Relaxed structures: Co2Pt2Ni3Al7

Biaxial strain was applied to Co2Pt2Ni3Al7 in the (001) plane. Positive strain is tensile. Indices refer to the conventional cell of the ordered crystal (P4/mmm). The atoms and the rest of the lattice relaxed, so that the only stress is the imposed one.

Co2Pt2Ni3Al7 (P4/mmm), relaxed in PBEsol:
{"group": "P4/mmm", "cell": {"a": 2.851, "c": 21.22}, "sites": [["Al", "1c", 0.5, 0.5, 0], ["Al", "2h", 0.5, 0.5, 0.1333], ["Al", "2h", 0.5, 0.5, 0.2968], ["Al", "2h", 0.5, 0.5, 0.4324], ["Co", "2g", 0, 0, 0.0675], ["Ni", "1b", 0, 0, 0.5], ["Ni", "2g", 0, 0, 0.3651], ["Pt", "2g", 0, 0, 0.2145]]}

Co2Pt2Ni3Al7 (P4/mmm), -2% biaxial strain in the (001) plane, relaxed in PBEsol:
{"group": "P4/mmm", "cell": {"a": 2.794, "c": 21.892}, "sites": [["Al", "1c", 0.5, 0.5, 0], ["Al", "2h", 0.5, 0.5, 0.1326], ["Al", "2h", 0.5, 0.5, 0.2967], ["Al", "2h", 0.5, 0.5, 0.4324], ["Co", "2g", 0, 0, 0.067], ["Ni", "1b", 0, 0, 0.5], ["Ni", "2g", 0, 0, 0.3648], ["Pt", "2g", 0, 0, 0.2148]]}

Co2Pt2Ni3Al7 (P4/mmm), -2% biaxial strain in the (001) plane, relaxed in HSE06:
{"group": "P4/mmm", "cell": {"a": 2.774, "c": 22.034}, "sites": [["Al", "1c", 0.5, 0.5, 0], ["Al", "2h", 0.5, 0.5, 0.1312], ["Al", "2h", 0.5, 0.5, 0.2963], ["Al", "2h", 0.5, 0.5, 0.4327], ["Co", "2g", 0, 0, 0.0665], ["Ni", "1b", 0, 0, 0.5], ["Ni", "2g", 0, 0, 0.3643], ["Pt", "2g", 0, 0, 0.2142]]}

Co2Pt2Ni3Al7 (P4/mmm), -1% biaxial strain in the (001) plane, relaxed in PBEsol:
{"group": "P4/mmm", "cell": {"a": 2.823, "c": 21.568}, "sites": [["Al", "1c", 0.5, 0.5, 0], ["Al", "2h", 0.5, 0.5, 0.1331], ["Al", "2h", 0.5, 0.5, 0.2969], ["Al", "2h", 0.5, 0.5, 0.4325], ["Co", "2g", 0, 0, 0.0673], ["Ni", "1b", 0, 0, 0.5], ["Ni", "2g", 0, 0, 0.3651], ["Pt", "2g", 0, 0, 0.2149]]}

Co2Pt2Ni3Al7 (P4/mmm), -1% biaxial strain in the (001) plane, relaxed in HSE06:
{"group": "P4/mmm", "cell": {"a": 2.803, "c": 21.782}, "sites": [["Al", "1c", 0.5, 0.5, 0], ["Al", "2h", 0.5, 0.5, 0.1317], ["Al", "2h", 0.5, 0.5, 0.2966], ["Al", "2h", 0.5, 0.5, 0.4326], ["Co", "2g", 0, 0, 0.0669], ["Ni", "1b", 0, 0, 0.5], ["Ni", "2g", 0, 0, 0.3646], ["Pt", "2g", 0, 0, 0.2143]]}

Co2Pt2Ni3Al7 (P4/mmm), +1% biaxial strain in the (001) plane, relaxed in PBEsol:
{"group": "P4/mmm", "cell": {"a": 2.88, "c": 20.882}, "sites": [["Al", "1c", 0.5, 0.5, 0], ["Al", "2h", 0.5, 0.5, 0.1334], ["Al", "2h", 0.5, 0.5, 0.2961], ["Al", "2h", 0.5, 0.5, 0.432], ["Co", "2g", 0, 0, 0.0677], ["Ni", "1b", 0, 0, 0.5], ["Ni", "2g", 0, 0, 0.3646], ["Pt", "2g", 0, 0, 0.2139]]}

Co2Pt2Ni3Al7 (P4/mmm), +1% biaxial strain in the (001) plane, relaxed in HSE06:
{"group": "P4/mmm", "cell": {"a": 2.859, "c": 21.196}, "sites": [["Al", "1c", 0.5, 0.5, 0], ["Al", "2h", 0.5, 0.5, 0.1332], ["Al", "2h", 0.5, 0.5, 0.2967], ["Al", "2h", 0.5, 0.5, 0.432], ["Co", "2g", 0, 0, 0.0675], ["Ni", "1b", 0, 0, 0.5], ["Ni", "2g", 0, 0, 0.365], ["Pt", "2g", 0, 0, 0.2136]]}

Co2Pt2Ni3Al7 (P4/mmm), +2% biaxial strain in the (001) plane, spin-polarized, relaxed in PBEsol:
{"group": "P4/mmm", "cell": {"a": 2.908, "c": 20.542}, "sites": [["Al", "1c", 0.5, 0.5, 0], ["Al", "2h", 0.5, 0.5, 0.1335], ["Al", "2h", 0.5, 0.5, 0.2952], ["Al", "2h", 0.5, 0.5, 0.4315], ["Co", "2g", 0, 0, 0.0681], ["Ni", "1b", 0, 0, 0.5], ["Ni", "2g", 0, 0, 0.3632], ["Pt", "2g", 0, 0, 0.2137]]}

Co2Pt2Ni3Al7 (P4/mmm), +2% biaxial strain in the (001) plane, spin-polarized, relaxed in HSE06 (doubtful):
{"group": "P4/mmm", "cell": {"a": 2.888, "c": 20.857}, "sites": [["Al", "1c", 0.5, 0.5, 0], ["Al", "2h", 0.5, 0.5, 0.1329], ["Al", "2h", 0.5, 0.5, 0.2957], ["Al", "2h", 0.5, 0.5, 0.4315], ["Co", "2g", 0, 0, 0.07], ["Ni", "1b", 0, 0, 0.5], ["Ni", "2g", 0, 0, 0.3625], ["Pt", "2g", 0, 0, 0.2144]]}

Co2Pt2Ni3Al7 (P4/mmm), +2% biaxial strain in the (001) plane, other dimensions held, relaxed in PBEsol:
{"group": "P4/mmm", "cell": {"a": 2.908, "c": 21.22}, "sites": [["Al", "1c", 0.5, 0.5, 0], ["Al", "2h", 0.5, 0.5, 0.1335], ["Al", "2h", 0.5, 0.5, 0.2957], ["Al", "2h", 0.5, 0.5, 0.432], ["Co", "2g", 0, 0, 0.0676], ["Ni", "1b", 0, 0, 0.5], ["Ni", "2g", 0, 0, 0.3645], ["Pt", "2g", 0, 0, 0.2137]]}

Co2Pt2Ni3Al7 (P4/mmm), +2% biaxial strain in the (001) plane, other dimensions held, relaxed in HSE06:
{"group": "P4/mmm", "cell": {"a": 2.888, "c": 21.508}, "sites": [["Al", "1c", 0.5, 0.5, 0], ["Al", "2h", 0.5, 0.5, 0.1331], ["Al", "2h", 0.5, 0.5, 0.2962], ["Al", "2h", 0.5, 0.5, 0.432], ["Co", "2g", 0, 0, 0.0674], ["Ni", "1b", 0, 0, 0.5], ["Ni", "2g", 0, 0, 0.3647], ["Pt", "2g", 0, 0, 0.2135]]}
